Crystal record: IrNi5Cu2Al8 (Cmmm)

The starting structure is that of NiAl (Pm-3m), with 1/8 of the Ni replaced by Ir and 1/4 of the Ni replaced by Cu in one ordered arrangement.

How was it computed?
The geometry is from PBEsol (VASP, 500 eV cutoff) under symmetry constraints. Values from the machine-learned potential SevenNet-l3i5 follow a separate relaxation.

Computing times, on virtual CPUs of a shared server
Method | k-points | One run
PBEsol (VASP) | 7×7×4 | 4.4 min on 2 CPUs
r2SCAN (VASP) | 7×7×4 | 2.4 min on 16 CPUs
SevenNet-l3i5 | n/a | 1.6 s on 1 CPU
One run is the wall time to compute the 16-atom cell from scratch, at fixed geometry with those k-points, plus any analysis of its bands, orbitals and charges, which differs between methods.

The properties listed below are for a state with no moment on Ni. The density of states is a broadened average over interpolated bands, and can be 20% or more from the value at the Fermi level itself. The k-mesh alone can make changes of about 3% in the density of states, so its trend here is hardly resolved.

Where are the atoms?
data_IrNi5Cu2Al8
_symmetry_space_group_name_H-M 'Cmmm'
_symmetry_Int_Tables_number 65
_cell_length_a 5.827
_cell_length_b 8.213
_cell_length_c 8.199
_cell_angle_alpha 90
_cell_angle_beta 90
_cell_angle_gamma 90
loop_
_atom_site_label
_atom_site_fract_x
_atom_site_fract_y
_atom_site_fract_z
Al1 0.2575 0 0.2458
Al2 0.25 0.25 0.5
Al3 0.25 0.25 0
Ni1 0 0.5 0
Ni2 0 0.2455 0.2492
Cu1 0 0 0
Cu2 0 0.5 0.5
Ir1 0 0 0.5

What is known of its stability?
At 0 K, SevenNet-l3i5 finds no imaginary vibration in a supercell of 64 atoms.

What does the calculation predict?
Property | PBEsol | SevenNet-l3i5
Formation energy (eV/atom) | −0.595 | −0.604
Volume per atom (Å³) | 12.26 | 12.57
Bulk modulus (GPa) | n/a | 157
Density of states within 0.4 eV of E_F (states/eV per atom) | 0.36 | n/a

It has no band gap in PBEsol.